Relaxed structures: Co3Si

In Co3Si, one Si atom in 6 was replaced by Be, Mo or Pd. All runs used one cell of 24 atoms, in which the atoms and the lattice relaxed.

Be substituting for Si in Co3Si (P63/mmc), 1 in 6, spin-polarized, relaxed in r2SCAN (doubtful: the cells may be in different spin or electronic states, so their differences needn't come from the stated change):
{"group": "R32", "cell": {"a": 8.503, "c": 12.07}, "sites": [["Be", "3b", 0, 0, 0.5], ["Co", "9d", 0, 0.832, 0], ["Co", "9e", 0, 0.4942, 0.5], ["Co", "18f", 0.0031, 0.8386, 0.332], ["Co", "18f", 0.0092, 0.5044, 0.1671], ["Si", "6c", 0, 0, 0.1593], ["Si", "9d", 0, 0.3313, 0]]}

Be substituting for Si in Co3Si (P63/mmc), 1 in 6, spin-polarized, relaxed in PBEsol:
{"group": "R32", "cell": {"a": 8.494, "c": 11.759}, "sites": [["Be", "3b", 0, 0, 0.5], ["Co", "9d", 0, 0.8333, 0], ["Co", "9e", 0, 0.4986, 0.5], ["Co", "18f", 0.0007, 0.8369, 0.3335], ["Co", "18f", 0.0046, 0.5018, 0.1668], ["Si", "6c", 0, 0, 0.1641], ["Si", "9d", 0, 0.3333, 0]]}

Be substituting for Si in Co3Si (P63/mmc), 1 in 6, spin-polarized, relaxed in r2SCAN+rVV10 (doubtful: the cells may be in different spin or electronic states, so their differences needn't come from the stated change):
{"group": "R32", "cell": {"a": 8.48, "c": 12.032}, "sites": [["Be", "3b", 0, 0, 0.5], ["Co", "9d", 0, 0.832, 0], ["Co", "9e", 0, 0.4946, 0.5], ["Co", "18f", 0.0031, 0.8386, 0.3321], ["Co", "18f", 0.0091, 0.5042, 0.1671], ["Si", "6c", 0, 0, 0.1596], ["Si", "9d", 0, 0.3311, 0]]}

Mo substituting for Si in Co3Si (P63/mmc), 1 in 6, relaxed in r2SCAN (doubtful: a missing or small moment may come from starting with too little spin, or none):
{"group": "R32", "cell": {"a": 8.526, "c": 11.807}, "sites": [["Co", "9d", 0, 0.8346, 0], ["Co", "9e", 0, 0.4986, 0.5], ["Co", "18f", 0.001, 0.8308, 0.6687], ["Co", "18f", 0.0037, 0.5027, 0.8321], ["Mo", "3b", 0, 0, 0.5], ["Si", "6c", 0, 0, 0.1671], ["Si", "9d", 0, 0.336, 0]]}

Mo substituting for Si in Co3Si (P63/mmc), 1 in 6, relaxed in PBEsol:
{"group": "R32", "cell": {"a": 8.52, "c": 11.786}, "sites": [["Co", "9d", 0, 0.8345, 0], ["Co", "9e", 0, 0.4986, 0.5], ["Co", "18f", 0.0008, 0.8307, 0.6686], ["Co", "18f", 0.0032, 0.5024, 0.8321], ["Mo", "3b", 0, 0, 0.5], ["Si", "6c", 0, 0, 0.1671], ["Si", "9d", 0, 0.3356, 0]]}

Mo substituting for Si in Co3Si (P63/mmc), 1 in 6, relaxed in r2SCAN+rVV10 (doubtful: a missing or small moment may come from starting with too little spin, or none):
{"group": "R32", "cell": {"a": 8.505, "c": 11.78}, "sites": [["Co", "9d", 0, 0.8345, 0], ["Co", "9e", 0, 0.4986, 0.5], ["Co", "18f", 0.0009, 0.8307, 0.6688], ["Co", "18f", 0.0037, 0.5027, 0.8322], ["Mo", "3b", 0, 0, 0.5], ["Si", "6c", 0, 0, 0.167], ["Si", "9d", 0, 0.3359, 0]]}

Mo substituting for Si in Co3Si (P63/mmc), 1 in 6, relaxed in HSE06 (doubtful: a missing or small moment may come from starting with too little spin, or none):
{"group": "R32", "cell": {"a": 8.475, "c": 11.765}, "sites": [["Co", "9d", 0, 0.8345, 0], ["Co", "9e", 0, 0.4987, 0.5], ["Co", "18f", 0.001, 0.8307, 0.668], ["Co", "18f", 0.0046, 0.5033, 0.8326], ["Mo", "3b", 0, 0, 0.5], ["Si", "6c", 0, 0, 0.1672], ["Si", "9d", 0, 0.3361, 0]]}

Pd substituting for Si in Co3Si (P63/mmc), 1 in 6, spin-polarized, relaxed in r2SCAN (doubtful: the cells may be in different spin or electronic states, so their differences needn't come from the stated change):
{"group": "R32", "cell": {"a": 8.59, "c": 12.232}, "sites": [["Co", "9d", 0, 0.8366, 0], ["Co", "9e", 0, 0.4948, 0.5], ["Co", "18f", 0.0003, 0.8318, 0.6694], ["Co", "18f", 0.0034, 0.5012, 0.8318], ["Pd", "3b", 0, 0, 0.5], ["Si", "6c", 0, 0, 0.1677], ["Si", "9d", 0, 0.3343, 0]]}

Pd substituting for Si in Co3Si (P63/mmc), 1 in 6, spin-polarized, relaxed in PBEsol:
{"group": "R32", "cell": {"a": 8.564, "c": 11.928}, "sites": [["Co", "9d", 0, 0.8347, 0], ["Co", "9e", 0, 0.4966, 0.5], ["Co", "18f", 0.0002, 0.8327, 0.3294], ["Co", "18f", 0.0042, 0.5019, 0.8317], ["Pd", "3b", 0, 0, 0.5], ["Si", "6c", 0, 0, 0.1647], ["Si", "9d", 0, 0.335, 0]]}

Pd substituting for Si in Co3Si (P63/mmc), 1 in 6, spin-polarized, relaxed in r2SCAN+rVV10 (doubtful: the cells may be in different spin or electronic states, so their differences needn't come from the stated change):
{"group": "R32", "cell": {"a": 8.565, "c": 12.191}, "sites": [["Co", "9d", 0, 0.8365, 0], ["Co", "9e", 0, 0.4949, 0.5], ["Co", "18f", 0.0002, 0.8318, 0.6694], ["Co", "18f", 0.0035, 0.5013, 0.8318], ["Pd", "3b", 0, 0, 0.5], ["Si", "6c", 0, 0, 0.1676], ["Si", "9d", 0, 0.3343, 0]]}

Pd substituting for Si in Co3Si (P63/mmc), 1 in 6, spin-polarized, relaxed in HSE06 (doubtful: the cells may be in different spin or electronic states, so their differences needn't come from the stated change):
{"group": "R32", "cell": {"a": 8.821, "c": 12.613}, "sites": [["Co", "9d", 0, 0.832, 0], ["Co", "9e", 0, 0.4874, 0.5], ["Co", "18f", 0.0027, 0.5054, 0.8319], ["Co", "18f", 0.0033, 0.8322, 0.3208], ["Pd", "3b", 0, 0, 0.5], ["Si", "6c", 0, 0, 0.165], ["Si", "9d", 0, 0.3266, 0]]}
